SrMgInZn (R3m)

This crystal was derived from SrMgAgZn (R3m) by replacing Ag by In.

Method
We optimised the atoms and lattice with plane-wave r2SCAN in our DFT code, keeping the symmetry. For comparison we relaxed it with the hybrid HSE06 (our DFT code).

Computing times, on virtual CPUs of a shared AMD EPYC server
Method | k-points | One run
r2SCAN (our DFT code) | 9×9×9 | 54 s on 1 CPU
r2SCAN+SOC (our DFT code) | 9×9×9 | 2.2 min on 1 CPU
HSE06 (our DFT code) | 7×7×7 | 48 s on 4 CPUs
One run is the wall time to compute the 4-atom cell from scratch, at fixed geometry with those k-points, plus any analysis of its bands, orbitals and charges, which differs between methods.

The plasma energy is the unscreened one, from the bands' slopes on the Fermi surface, which was sampled on a fine grid of its own, and not on the k-mesh. It is not the plasmon's energy, which is shifted by transitions between bands. Among metals that have been measured, Drude fits to optical data mostly come within 10% of such values for simple and noble metals. They are up to about 40% lower for transition metals and their compounds, and lower still for strongly correlated ones. The mean over directions is a root mean square. The product ρλ of resistivity and mean free path follows from the Fermi surface alone, which was sampled on a fine grid of its own, and not on the k-mesh. It assumes one mean free path λ for all electrons, and gives neither ρ nor λ by itself. The smaller it is, the less resistivity a thin film's or wire's surfaces add. As a guide to real films it is rough: among metals that have been measured, fits to resistivity against thickness match it for some, and are larger for most, at times tenfold. The mean over directions is a harmonic one. HSE06 tends to make a metal's bands too wide and its moments too large, so a GGA is often nearer to measurement.

Structure
The crystal is trigonal (R3m). Its primitive cell in JSON:
{"lattice_angstrom": [[2.3545, 4.0781, 0.0], [-2.3545, 4.0781, 0.0], [0.0, -2.7187, 5.7569]], "species": ["Mg", "Zn", "Sr", "In"], "fractional": [[0.4833, 0.4833, 0.4499], [0.8031, 0.8031, 0.4092], [0.003, 0.003, 0.009], [0.211, 0.211, 0.6331]]}

Stability
At 0 K, PBEsol in the program VASP finds no imaginary vibration at the zone centre.

Properties
Property | Method and value
Formation energy (eV/atom) | r2SCAN gives −0.270, HSE06 gives −0.220
Volume per atom (Å³) | r2SCAN gives 27.64, HSE06 gives 28.22
Drude plasma energy (mean over directions), in eV | r2SCAN gives 4.23
Resistivity times mean free path, ρλ (mean over directions), in 10⁻¹⁶ Ω m² | r2SCAN gives 18.7

It has no band gap in r2SCAN. It has none in HSE06 either. mBEEF in the program VASP has no result, as its relaxation didn't settle in 14 steps.